Relaxed structures: NbB2

In NbB2, one Nb atom in 8 was replaced by As or Er. All runs used one cell of 24 atoms, in which the atoms and the lattice relaxed.

NbB2 (P6/mmm), relaxed in r2SCAN-L (VASP):
{"group": "P6/mmm", "cell": {"a": 3.096, "c": 3.345}, "sites": [["B", "2d", "1/3", "2/3", 0.5], ["Nb", "1a", 0, 0, 0]]}

As substituting for Nb in NbB2 (P6/mmm), 1 in 8, relaxed in PBEsol (our DFT code):
{"group": "Amm2", "cell": {"a": 6.695, "b": 10.72, "c": 6.189}, "sites": [["As", "2a", 0, 0, 0.0663], ["B", "8f", 0.248, 0.0828, 0.7478], ["B", "8f", 0.2509, 0.1667, 0.497], ["B", "8f", 0.2527, 0.1667, 0.9944], ["B", "8f", 0.2589, 0.0845, 0.2472], ["Nb", "2a", 0, 0, 0.5033], ["Nb", "2b", 0.5, 0, 0.4971], ["Nb", "2b", 0.5, 0, 0.9908], ["Nb", "4d", 0, 0.2494, 0.7463], ["Nb", "4e", 0.5, 0.2495, 0.7452]]}

As substituting for Nb in NbB2 (P6/mmm), 1 in 8, relaxed in r2SCAN (VASP):
{"group": "Amm2", "cell": {"a": 6.794, "b": 10.736, "c": 6.201}, "sites": [["As", "2b", 0.5, 0, 0.0818], ["B", "8f", 0.2396, 0.0848, 0.2468], ["B", "8f", 0.2465, 0.167, 0.9933], ["B", "8f", 0.248, 0.1667, 0.4965], ["B", "8f", 0.2518, 0.0828, 0.7477], ["Nb", "2a", 0, 0, 0.4965], ["Nb", "2a", 0, 0, 0.9892], ["Nb", "2b", 0.5, 0, 0.5078], ["Nb", "4d", 0, 0.2496, 0.7443], ["Nb", "4e", 0.5, 0.2496, 0.746]]}

As substituting for Nb in NbB2 (P6/mmm), 1 in 8, relaxed in HSE06 (our DFT code):
{"group": "Amm2", "cell": {"a": 6.72, "b": 10.717, "c": 6.186}, "sites": [["As", "2a", 0, 0, 0.0745], ["B", "8f", 0.2477, 0.0827, 0.7478], ["B", "8f", 0.2515, 0.1667, 0.4966], ["B", "8f", 0.2529, 0.1669, 0.9937], ["B", "8f", 0.2596, 0.0847, 0.2467], ["Nb", "2a", 0, 0, 0.5049], ["Nb", "2b", 0.5, 0, 0.4964], ["Nb", "2b", 0.5, 0, 0.9893], ["Nb", "4d", 0, 0.2494, 0.7459], ["Nb", "4e", 0.5, 0.2496, 0.7448]]}

Er substituting for Nb in NbB2 (P6/mmm), 1 in 8, spin-polarized, relaxed in PBEsol (our DFT code):
{"group": "P6/mmm", "cell": {"a": 6.211, "c": 6.649}, "sites": [["B", "4h", "1/3", "2/3", 0.2523], ["B", "12o", 0.1672, 0.3344, 0.2527], ["Er", "1a", 0, 0, 0], ["Nb", "1b", 0, 0, 0.5], ["Nb", "3f", 0, 0.5, 0], ["Nb", "3g", 0, 0.5, 0.5]]}

Er substituting for Nb in NbB2 (P6/mmm), 1 in 8, spin-polarized, relaxed in r2SCAN (VASP):
{"group": "P6/mmm", "cell": {"a": 6.228, "c": 6.736}, "sites": [["B", "4h", "1/3", "2/3", 0.2521], ["B", "12o", 0.1676, 0.3352, 0.2541], ["Er", "1a", 0, 0, 0], ["Nb", "1b", 0, 0, 0.5], ["Nb", "3f", 0, 0.5, 0], ["Nb", "3g", 0, 0.5, 0.5]]}

Er substituting for Nb in NbB2 (P6/mmm), 1 in 8, spin-polarized, relaxed in HSE06 (our DFT code):
{"group": "P6/mmm", "cell": {"a": 6.216, "c": 6.681}, "sites": [["B", "4h", "1/3", "2/3", 0.2526], ["B", "12o", 0.1676, 0.3352, 0.2537], ["Er", "1a", 0, 0, 0], ["Nb", "1b", 0, 0, 0.5], ["Nb", "3f", 0, 0.5, 0], ["Nb", "3g", 0, 0.5, 0.5]]}
